In3Ga2 (I4/mmm)

The starting structure is that of In (I4/mmm), with 2/5 of the In replaced by Ga in one ordered arrangement.

How was it computed?
Structure relaxed by PBE in the program VASP. Relaxed separately: the machine-learned potential PET-OMat-S.

Computing times, on virtual CPUs of a shared server
Method | k-points | One run
PBE (VASP) | 10×10×10 | 3.4 min on 1 CPU
PET-OMat-S | n/a | under 1 s on 1 CPU
One run is the wall time to compute the 5-atom cell from scratch, at fixed geometry with those k-points, plus any analysis of its bands, orbitals and charges, which differs between methods.

The density of states is a broadened average over interpolated bands, and can be 20% or more from the value at the Fermi level itself. PBE: This metal's shear constants change too much with the k-mesh or smearing to give.

Where are the atoms?
data_In3Ga2
_symmetry_space_group_name_H-M 'I4/mmm'
_symmetry_Int_Tables_number 139
_cell_length_a 3.392
_cell_length_b 3.392
_cell_length_c 20.964
_cell_angle_alpha 90
_cell_angle_beta 90
_cell_angle_gamma 90
loop_
_atom_site_label
_atom_site_fract_x
_atom_site_fract_y
_atom_site_fract_z
Ga1 0 0 0.2125
In1 0 0 0.385
In2 0 0 0

What does the calculation predict?
Property | PBE | PET-OMat-S
Formation energy (eV/atom) | 0.019 | 0.018
Volume per atom (Å³) | 24.13 | 24.46
Bulk modulus (GPa) | n/a | 37
Density of states at E_F (states/eV per atom) | 0.48 | n/a
Highest phonon at Γ (cm⁻¹) | 117 | 115

It has no band gap in PBE, and the states at the Fermi level are mainly In p and Ga p.

What is known of its stability?
At 0 K, PET-OMat-S finds no imaginary vibration in a supercell of 80 atoms.